Triclinic ZnIn3AsTe4 from first principles

ZnIn3AsTe4 was derived from ZnIn3AsSe4 (P1) by replacing Se by Te.

Method
Structure relaxed by r2SCAN in our DFT code. Relaxed separately: the hybrid HSE06 (our DFT code), PBEsol (our DFT code) and the machine-learned potential PET-OMAD-S.

Computing times, on virtual CPUs of a shared AMD EPYC server
Method | k-points | One run
r2SCAN (our DFT code) | 5×4×4 | 2.8 min on 1 CPU
PBEsol (our DFT code) | 5×4×4 | 1.7 min on 1 CPU
r2SCAN+D4 (our DFT code) | 5×4×4 | 95 s on 1 CPU
SCAN+rVV10 (VASP) | 5×4×4 | not given
HSE06 (our DFT code) | 3×3×3 | 96 s on 2 CPUs
HISS (our DFT code) | 3×3×3 | 91 s on 2 CPUs
PET-OMAD-S | n/a | under 1 s on 1 CPU
One run is the wall time to compute the 9-atom cell from scratch, at fixed geometry with those k-points, plus any analysis of its bands, orbitals and charges, which differs between methods. Semilocal runs correct the energies, forces and stresses of HSE06 (our DFT code) and HISS (our DFT code) for a coarse k-mesh, and a single run's time leaves them out.

Spin-orbit coupling is left out of the properties listed below, though the crystal holds Te. The HSE06 k-mesh is coarse, which can put its gap about 0.05 eV off.

Structure
The crystal is triclinic (P1). Its primitive cell in fractional coordinates:
a, b, c = 6.199, 7.57, 7.597 Å; α, β, γ = 80.29°, 65.92°, 65.88°
Zn 0.0219 0.9879 0.9987
As 0.4382 0.7125 0.9059
Te 0.0716 0.2755 0.1228
Te 0.2604 0.4678 0.494
Te 0.6433 0.9242 0.2961
Te 0.9012 0.0992 0.6882
In 0.4169 0.4032 0.8104
In 0.6147 0.601 0.1849
In 0.7972 0.7968 0.6134

Zn has 1 As at 2.47 and 3 Te at 2.66 to 2.68 Å; In has 1 As at 2.63 to 2.64 and 3 Te at 2.81 to 2.86 Å.

Properties
Property | r2SCAN | HSE06 | PBEsol | PET-OMAD-S
Band gap (eV) | 1.11 | 1.45 | 0.62 | n/a
Formation energy (eV/atom) | −0.478 | −0.474 | −0.293 | −0.296
Volume per atom (Å³) | 33.01 | 33.05 | 31.69 | 31.64
Bulk modulus (GPa) | n/a | 29 | 32 | 30
Harmonic-mean electron mass (m_e) | 0.103 | 0.109 | 0.059 | n/a
Harmonic-mean hole mass (m_e) | 0.23 | 0.22 | 0.16 | n/a

In r2SCAN the gap is direct; the valence edge is mainly Te p. The hybrid HISS in our DFT code disagrees on the band gap, giving 1.82 eV.

Stability
At 0 K, r2SCAN finds no imaginary vibration at the zone centre.